Relaxed structures: Cu2CdSiS4

In Cu2CdSiS4, one S atom in 16 (site 1 of 3) was replaced by O, I or Bi. All runs used one cell of 32 atoms, in which the atoms and the lattice relaxed.

Cu2CdSiS4 (Pmn21), relaxed in r2SCAN+D4:
{"group": "Pmn2_1", "cell": {"a": 7.58, "b": 6.408, "c": 6.216}, "sites": [["Cd", "2a", 0, 0.3464, 0.4971], ["Cu", "4b", 0.2483, 0.1755, 0.0001], ["S", "2a", 0, 0.3582, 0.9041], ["S", "2a", 0, 0.7089, 0.3364], ["S", "4b", 0.2241, 0.8409, 0.865], ["Si", "2a", 0, 0.6809, 0.9934]]}

O substituting for S (site 1 of 3) in Cu2CdSiS4 (Pmn21), 1 in 16, relaxed in r2SCAN:
32
Lattice="0 6.4697 6.1884 0 -6.4987 6.2183 7.5844 -0.0145 6.2034" pbc="T T T"
Cu 1.911 1.137 3.09
Cd 0 -2.264 3.19
S 2.117 -1.018 3.93
S 0 1.914 4.095
Cu 2.268 -0.828 6.125
Cu 5.728 -1.178 6.156
Si 0 2.087 6.221
Cd 3.83 2.168 6.236
Si 0 -4.352 6.375
S 0 4.14 6.826
O 0 -2.858 6.925
S 5.897 0.961 7.035
S 1.688 -5.523 7.05
S 1.676 1.067 7.103
S 3.822 -1.974 7.208
Cd 0 -2.318 9.014
Cu 5.673 1.123 9.294
Si 3.818 4.391 9.339
Si 3.767 -2.093 9.354
Cu 1.892 1.128 9.395
S 3.786 -4.164 9.918
S 3.798 2.321 9.903
S 2.019 -1.089 10.078
S 5.467 -1.033 10.134
S 5.566 5.395 10.063
S 0 1.923 10.409
Cu 5.316 -0.843 12.329
Cu 1.857 -1.192 12.359
Cd 3.754 2.153 12.439
S 5.908 1.053 13.306
S 3.762 -1.988 13.411
Cu 5.692 1.114 15.598

O substituting for S (site 1 of 3) in Cu2CdSiS4 (Pmn21), 1 in 16, relaxed in PBEsol:
32
Lattice="0 6.4181 6.1438 0 -6.4482 6.1749 7.5225 -0.0151 6.1593" pbc="T T T"
Cu 1.895 1.125 3.065
Cd 0 -2.257 3.163
S 2.08 -0.996 3.906
S 0 1.894 4.043
Cu 5.675 -1.17 6.112
Cu 2.25 -0.821 6.081
Si 0 2.076 6.176
Cd 3.794 2.147 6.189
Si 0 -4.309 6.332
S 0 4.135 6.777
O 0 -2.802 6.873
S 1.685 -5.493 7.004
S 5.837 0.94 6.988
S 3.796 -1.961 7.138
S 1.673 1.05 7.069
Cd 0 -2.301 8.963
Cu 5.628 1.11 9.224
Si 3.739 -2.08 9.29
Cu 1.882 1.119 9.332
Si 3.784 4.353 9.275
S 3.771 2.275 9.836
S 3.751 -4.158 9.852
S 1.99 -1.066 10.016
S 5.533 5.367 10.001
S 5.442 -1.011 10.065
S 0 1.895 10.317
Cu 5.272 -0.836 12.24
Cu 1.847 -1.185 12.272
Cd 3.729 2.132 12.348
S 5.85 1.035 13.228
S 3.726 -1.976 13.297
Cu 5.64 1.103 15.491

O substituting for S (site 1 of 3) in Cu2CdSiS4 (Pmn21), 1 in 16, relaxed in r2SCAN+D4:
32
Lattice="0 6.4227 6.1777 0 -6.4366 6.1921 7.5522 -0.007 6.1849" pbc="T T T"
Cu 1.897 1.132 3.083
Cd 0 -2.237 3.159
S 2.098 -1.009 3.925
S 0 1.913 4.082
Cu 5.699 -1.15 6.138
Cu 2.195 -0.872 6.121
Si 0 2.076 6.204
Cd 3.799 2.152 6.223
Si 0 -4.281 6.338
S 0 4.123 6.804
O 0 -2.776 6.87
S 1.678 -5.451 7.026
S 5.875 0.979 7.019
S 1.664 1.048 7.083
S 3.806 -1.943 7.188
Cd 0 -2.265 8.972
Si 3.755 -2.066 9.328
Cu 5.655 1.125 9.268
Si 3.797 4.363 9.321
Cu 1.886 1.134 9.362
S 3.769 -4.13 9.89
S 3.783 2.3 9.883
S 5.541 5.363 10.046
S 2.012 -1.067 10.053
S 5.454 -1.016 10.11
S 0 1.916 10.373
Cu 1.853 -1.157 12.323
Cu 5.357 -0.879 12.306
Cd 3.753 2.145 12.408
S 5.888 1.041 13.268
S 3.746 -1.95 13.373
Cu 5.666 1.127 15.546

O substituting for S (site 1 of 3) in Cu2CdSiS4 (Pmn21), 1 in 16, relaxed in HSE06:
32
Lattice="0 6.5576 6.208 0 -6.5987 6.2502 7.6076 -0.0205 6.2291" pbc="T T T"
Cu 1.93 1.148 3.102
Cd 0 -2.316 3.216
S 2.129 -1.053 3.92
S 0 1.941 4.126
Cu 2.277 -0.831 6.144
Cu 5.751 -1.208 6.182
Si 0 2.116 6.246
Cd 3.856 2.225 6.265
Si 0 -4.441 6.427
S 0 4.158 6.866
O 0 -2.97 7.016
S 5.907 0.97 7.042
S 1.7 -5.608 7.063
S 1.689 1.108 7.103
S 3.822 -2.022 7.248
Cd 0 -2.398 9.091
Cu 5.677 1.128 9.331
Si 3.776 -2.132 9.389
Cu 1.889 1.136 9.432
Si 3.832 4.446 9.368
S 3.802 -4.192 9.975
S 3.806 2.387 9.954
S 2.027 -1.13 10.094
S 5.479 -1.073 10.149
S 5.581 5.448 10.073
S 0 1.972 10.475
Cu 1.857 -1.228 12.411
Cu 5.331 -0.852 12.373
Cd 3.751 2.204 12.494
S 5.918 1.088 13.332
S 3.785 -2.043 13.477
Cu 5.719 1.116 15.661

I substituting for S (site 1 of 3) in Cu2CdSiS4 (Pmn21), 1 in 16, relaxed in r2SCAN:
32
Lattice="0 6.5158 6.2461 0 -6.5306 6.2617 7.8048 -0.0074 6.2539" pbc="T T T"
Cu 1.972 1.142 3.134
Cd 0 -2.309 3.189
S 2.195 -1.035 3.931
S 0 1.824 4.136
Si 0 -4.818 6.227
Cu 2.373 -0.787 6.152
Cd 3.939 2.195 6.247
Cu 5.855 -1.223 6.267
Si 0 2.072 6.275
S 0 4.161 6.787
I 0 -2.28 6.873
S 1.762 -5.592 7.109
S 6.043 0.931 7.101
S 1.744 1.135 7.123
S 3.928 -1.973 7.256
Si 3.905 -2.08 9.413
Cu 5.832 1.135 9.388
Cu 2.007 1.154 9.405
Si 3.9 4.443 9.405
Cd 0 -2.21 9.854
S 3.92 2.349 9.95
S 3.884 -4.174 9.957
S 2.228 -1.023 10.218
S 5.61 -1.042 10.185
S 5.577 5.5 10.211
S 0 1.722 10.369
Cu 5.432 -0.794 12.406
Cu 1.95 -1.231 12.521
Cd 3.866 2.188 12.501
S 6.061 1.128 13.377
S 3.877 -1.981 13.51
Cu 5.798 1.147 15.659

I substituting for S (site 1 of 3) in Cu2CdSiS4 (Pmn21), 1 in 16, relaxed in PBEsol:
32
Lattice="0 6.4625 6.2008 0 -6.4722 6.211 7.7251 -0.0048 6.2059" pbc="T T T"
Cu 1.947 1.136 3.11
Cd 0 -2.292 3.164
S 2.141 -1.016 3.902
S 0 1.819 4.084
Cu 2.276 -0.836 6.118
Si 0 -4.762 6.178
Cu 5.806 -1.199 6.22
Si 0 2.058 6.234
Cd 3.893 2.193 6.193
I 0 -2.225 6.825
S 0 4.152 6.766
S 1.77 -5.543 7.06
S 5.956 0.925 7.054
S 1.747 1.109 7.072
S 3.89 -1.942 7.179
Si 3.869 -2.063 9.341
Cu 1.984 1.145 9.328
Cu 5.778 1.131 9.315
Si 3.856 4.404 9.336
Cd 0 -2.182 9.772
S 3.844 -4.164 9.879
S 3.881 2.304 9.873
S 5.585 -1.021 10.108
S 5.53 5.477 10.15
S 2.195 -0.991 10.155
S 0 1.728 10.26
Cu 5.449 -0.841 12.323
Cu 1.919 -1.204 12.426
Cd 3.832 2.189 12.399
S 5.978 1.104 13.278
S 3.835 -1.947 13.385
Cu 5.741 1.14 15.534

I substituting for S (site 1 of 3) in Cu2CdSiS4 (Pmn21), 1 in 16, relaxed in r2SCAN+D4:
32
Lattice="0 6.4804 6.2196 0 -6.4974 6.2376 7.7721 -0.0085 6.2286" pbc="T T T"
Cu 1.963 1.139 3.122
Cd 0 -2.301 3.176
S 2.177 -1.031 3.913
S 0 1.817 4.117
Cu 2.346 -0.795 6.13
Si 0 -4.794 6.203
Cu 5.83 -1.221 6.242
Cd 3.924 2.178 6.22
Si 0 2.063 6.251
I 0 -2.254 6.844
S 0 4.146 6.766
S 1.758 -5.565 7.083
S 6.014 0.924 7.074
S 1.739 1.129 7.097
S 3.909 -1.964 7.224
Si 3.89 -2.072 9.374
Cu 2 1.149 9.367
Cu 5.81 1.13 9.35
Si 3.882 4.417 9.365
Cd 0 -2.194 9.805
S 3.867 -4.159 9.919
S 3.906 2.33 9.91
S 5.595 -1.04 10.142
S 2.219 -1.016 10.18
S 5.553 5.473 10.171
S 0 1.71 10.324
Cu 5.426 -0.803 12.359
Cd 3.848 2.17 12.449
Cu 1.942 -1.23 12.47
S 6.033 1.121 13.325
S 3.863 -1.973 13.453
Cu 5.772 1.14 15.596

I substituting for S (site 1 of 3) in Cu2CdSiS4 (Pmn21), 1 in 16, relaxed in HSE06:
32
Lattice="0 6.5989 6.3007 0 -6.5826 6.2838 7.8301 0.0081 6.2923" pbc="T T T"
Cd 0 -2.33 3.197
Cu 1.985 1.167 3.158
S 2.196 -1.065 3.925
S 0 1.877 4.185
Si 0 -4.827 6.25
Cu 2.333 -0.823 6.184
Cu 5.872 -1.216 6.309
Si 0 2.101 6.319
Cd 3.942 2.274 6.307
I 0 -2.319 6.921
S 0 4.181 6.855
S 1.768 -5.604 7.111
S 6.062 0.987 7.119
S 1.75 1.162 7.141
S 3.93 -1.982 7.321
Si 3.914 -2.081 9.472
Cu 2.02 1.191 9.456
Cu 5.845 1.175 9.45
Si 3.916 4.509 9.481
Cd 0 -2.215 9.924
S 3.899 -4.161 10.034
S 3.931 2.429 10.042
S 5.634 -1.057 10.217
S 2.236 -1.026 10.265
S 5.594 5.565 10.274
S 0 1.792 10.448
Cu 5.497 -0.814 12.476
Cu 1.958 -1.208 12.601
Cd 3.888 2.282 12.599
S 6.08 1.17 13.433
S 3.9 -1.974 13.614
Cu 5.81 1.199 15.749

Bi substituting for S (site 1 of 3) in Cu2CdSiS4 (Pmn21), 1 in 16, spin-polarized, relaxed in r2SCAN:
32
Lattice="0 6.5908 6.3132 0 -6.5534 6.2745 7.6357 0.0187 6.2938" pbc="T T T"
Cu 1.919 1.165 3.129
Cd 0 -2.388 3.24
S 2.123 -1.036 3.901
S 0 1.882 4.231
Cu 2.255 -0.817 6.157
Si 0 -4.576 6.293
Cu 5.731 -1.203 6.339
Cd 3.915 2.283 6.3
Si 0 2.118 6.355
Bi 0 -2.046 6.837
S 0 4.186 6.954
S 1.713 -5.618 7.119
S 5.923 0.954 7.138
S 1.755 1.163 7.176
S 3.806 -1.97 7.325
Cu 5.717 1.183 9.422
Si 3.784 -2.076 9.485
Cu 1.96 1.134 9.465
Si 3.852 4.496 9.504
Cd 0 -2.287 9.586
S 3.804 -4.166 10.03
S 3.832 2.406 10.049
S 5.512 -1.018 10.195
S 2.147 -1.015 10.346
S 0 1.813 10.435
S 5.488 5.557 10.365
Cu 5.38 -0.798 12.451
Cu 1.904 -1.184 12.633
Cd 3.721 2.302 12.594
S 5.881 1.182 13.47
S 3.83 -1.951 13.619
Cu 5.676 1.152 15.759

Bi substituting for S (site 1 of 3) in Cu2CdSiS4 (Pmn21), 1 in 16, spin-polarized, relaxed in PBEsol:
32
Lattice="0 6.5394 6.268 0 -6.4976 6.2247 7.5631 0.0209 6.2464" pbc="T T T"
Cu 1.9 1.157 3.108
Cd 0 -2.367 3.224
S 2.094 -1.008 3.878
S 0 1.866 4.177
Cu 2.251 -0.798 6.107
Si 0 -4.521 6.247
Cd 3.885 2.263 6.248
Cu 5.679 -1.19 6.293
Si 0 2.107 6.308
Bi 0 -1.993 6.761
S 0 4.179 6.916
S 1.707 -5.582 7.077
S 5.856 0.936 7.098
S 1.756 1.146 7.135
S 3.772 -1.955 7.251
Si 3.743 -2.062 9.416
Cu 1.942 1.123 9.398
Cu 5.663 1.178 9.354
Si 3.82 4.456 9.438
Cd 0 -2.27 9.493
S 3.769 -4.16 9.954
S 3.794 2.359 9.975
S 5.469 -0.988 10.124
S 2.104 -0.993 10.28
S 0 1.799 10.338
S 5.46 5.526 10.301
Cu 5.312 -0.777 12.353
Cu 1.884 -1.169 12.54
Cd 3.678 2.284 12.494
S 5.807 1.167 13.381
S 3.791 -1.935 13.498
Cu 5.621 1.144 15.644

Bi substituting for S (site 1 of 3) in Cu2CdSiS4 (Pmn21), 1 in 16, spin-polarized, relaxed in r2SCAN+D4:
32
Lattice="0 6.5597 6.2919 0 -6.5211 6.2519 7.6002 0.0193 6.2719" pbc="T T T"
Cu 1.91 1.162 3.117
Cd 0 -2.378 3.227
S 2.11 -1.029 3.885
S 0 1.871 4.215
Cu 2.249 -0.807 6.13
Si 0 -4.552 6.272
Cu 5.704 -1.199 6.318
Si 0 2.109 6.334
Cd 3.898 2.27 6.276
Bi 0 -2.03 6.81
S 0 4.172 6.932
S 1.707 -5.593 7.097
S 5.894 0.948 7.117
S 1.75 1.158 7.156
S 3.785 -1.961 7.298
Cu 1.954 1.13 9.433
Cu 5.69 1.181 9.389
Si 3.766 -2.066 9.451
Si 3.835 4.474 9.471
Cd 0 -2.274 9.551
S 3.786 -4.15 9.995
S 3.815 2.391 10.015
S 5.49 -1.01 10.157
S 2.134 -1.007 10.314
S 5.466 5.533 10.334
S 0 1.802 10.398
Cu 5.352 -0.787 12.402
Cd 3.703 2.289 12.548
Cu 1.896 -1.18 12.59
S 5.85 1.177 13.427
S 3.815 -1.942 13.57
Cu 5.646 1.149 15.705

Bi substituting for S (site 1 of 3) in Cu2CdSiS4 (Pmn21), 1 in 16, spin-polarized, relaxed in HSE06:
32
Lattice="0 6.6654 6.3534 0 -6.6178 6.3044 7.6535 0.0238 6.3289" pbc="T T T"
Cu 1.923 1.187 3.143
Cd 0 -2.424 3.258
S 2.124 -1.069 3.896
S 0 1.936 4.274
Cu 2.252 -0.815 6.173
Si 0 -4.62 6.323
Cd 3.914 2.329 6.348
Cu 5.736 -1.216 6.382
Si 0 2.148 6.394
Bi 0 -2.099 6.899
S 0 4.203 7.012
S 1.719 -5.654 7.127
S 5.935 0.988 7.152
S 1.752 1.188 7.196
S 3.789 -2.004 7.383
Si 3.794 -2.096 9.537
Cu 1.965 1.149 9.519
Cu 5.73 1.211 9.472
Si 3.859 4.546 9.561
Cd 0 -2.303 9.66
S 3.815 -4.169 10.104
S 3.838 2.472 10.128
S 5.53 -1.045 10.225
S 2.16 -1.034 10.39
S 5.493 5.607 10.414
S 0 1.865 10.511
Cu 5.401 -0.792 12.501
Cu 1.917 -1.192 12.711
Cd 3.74 2.352 12.677
S 5.901 1.211 13.524
S 3.865 -1.981 13.712
Cu 5.689 1.173 15.848
